Relaxed structures: TiSiC2

One point defect at a time was put into TiSiC2: Si vacancy; C interstitial; O interstitial. The perfect cell has 36 atoms. Its lattice was held, and the atoms relaxed.

A neutral Si vacancy in TiSiC2 (P3m1), 36-atom cell, relaxed in PBE (VASP):
{"group": "R3m", "cell": {"a": 9.747, "c": 15.474}, "sites": [["C", "3a", 0, 0, 0.1746], ["C", "3a", 0, 0, 0.5106], ["C", "3a", 0, 0, 0.8466], ["C", "9b", 0.1992, 0.3984, 0.6829], ["C", "9b", 0.2205, 0.1102, 0.6908], ["C", "9b", 0.2213, 0.1106, 0.3538], ["C", "18c", 0.0029, 0.3348, 0.1775], ["Si", "3a", 0, 0, 0.3873], ["Si", "3a", 0, 0, 0.7246], ["Si", "18c", 0.0011, 0.3296, 0.3905], ["Ti", "9b", 0.2191, 0.1095, 0.2143], ["Ti", "9b", 0.2203, 0.1102, 0.5544], ["Ti", "9b", 0.2215, 0.4429, 0.5514]]}

A neutral C interstitial in TiSiC2 (P3m1), 36-atom cell, relaxed in PBE (VASP):
37
Lattice="0 -5.6274 5.158 4.8735 -2.8137 -5.158 4.8735 2.8137 5.158" pbc="T T T"
Si 6.498 -1.875 -2.654
Si 4.87 -4.658 -2.605
Si 3.287 -1.827 -2.507
C 6.498 -2.044 -0.775
C 4.812 -4.743 -0.72
C 3.328 -1.783 -0.641
Ti 4.727 -6.601 -0.103
Ti 6.498 -3.861 -0.117
Ti 3.274 -3.668 -0.069
Ti 1.625 -0.892 -0.141
Ti 5.004 -0.94 0.008
Ti 7.992 -0.94 0.008
C 4.868 -6.524 2.018
C 6.498 -3.677 1.967
C 1.625 -0.94 2.016
C 3.243 -3.731 2.058
C 4.875 -0.88 2.103
C 8.121 -0.88 2.103
Si 4.893 -4.637 2.473
Si 8.103 -4.637 2.473
Si 3.253 -1.844 2.553
Si 6.498 -1.838 2.594
Si 1.625 -4.586 2.705
Si 4.835 0.986 2.651
C 5.172 -4.653 4.38
C 7.824 -4.653 4.38
C 3.311 -1.929 4.438
C 6.498 -1.726 4.453
C 4.794 1.031 4.517
C 1.625 -4.578 4.569
C 6.498 -5.166 4.657
Ti 3.396 -3.787 5.055
Ti 4.848 -0.854 5.089
Ti 6.498 -3.397 5.492
C 3.255 -3.711 7.176
C 4.88 -0.917 7.216
C 6.498 -3.681 7.513

A neutral O interstitial in TiSiC2 (P3m1), 36-atom cell, relaxed in PBE (VASP):
37
Lattice="0 -5.6274 5.158 4.8735 -2.8137 -5.158 4.8735 2.8137 5.158" pbc="T T T"
Si 6.502 -1.906 -2.591
Si 5.184 -4.862 -2.545
Si 3.168 -1.757 -2.548
C 4.851 -4.669 -0.751
C 3.265 -1.864 -0.673
C 6.501 -1.915 -0.725
Ti 8.134 -0.938 -0.161
Ti 4.887 -6.556 -0.049
Ti 6.503 -3.757 -0.049
Ti 3.245 -3.743 -0.037
Ti 1.632 -0.949 -0.046
Ti 4.912 -0.95 -0.03
O 8.862 -1.358 1.629
C 7.665 -0.667 1.965
C 4.864 -6.582 2.061
C 3.287 -3.766 2.094
C 6.514 -3.724 2.061
C 1.741 -0.98 2.07
C 4.81 -0.943 2.065
Si 4.875 0.944 2.548
Si 1.663 -4.709 2.61
Si 4.903 -4.7 2.595
Si 8.157 -4.667 2.567
Si 3.291 -1.889 2.61
Si 6.36 -1.854 2.61
C 8.163 -4.662 4.433
C 4.937 0.909 4.385
C 1.646 -4.684 4.503
C 4.913 -4.705 4.478
C 3.261 -1.887 4.503
C 6.502 -1.885 4.485
Ti 3.28 -3.763 5.125
Ti 6.533 -3.768 5.128
Ti 4.893 -0.928 5.112
C 3.241 -3.74 7.24
C 6.477 -3.684 7.223
C 4.974 -1.007 7.228
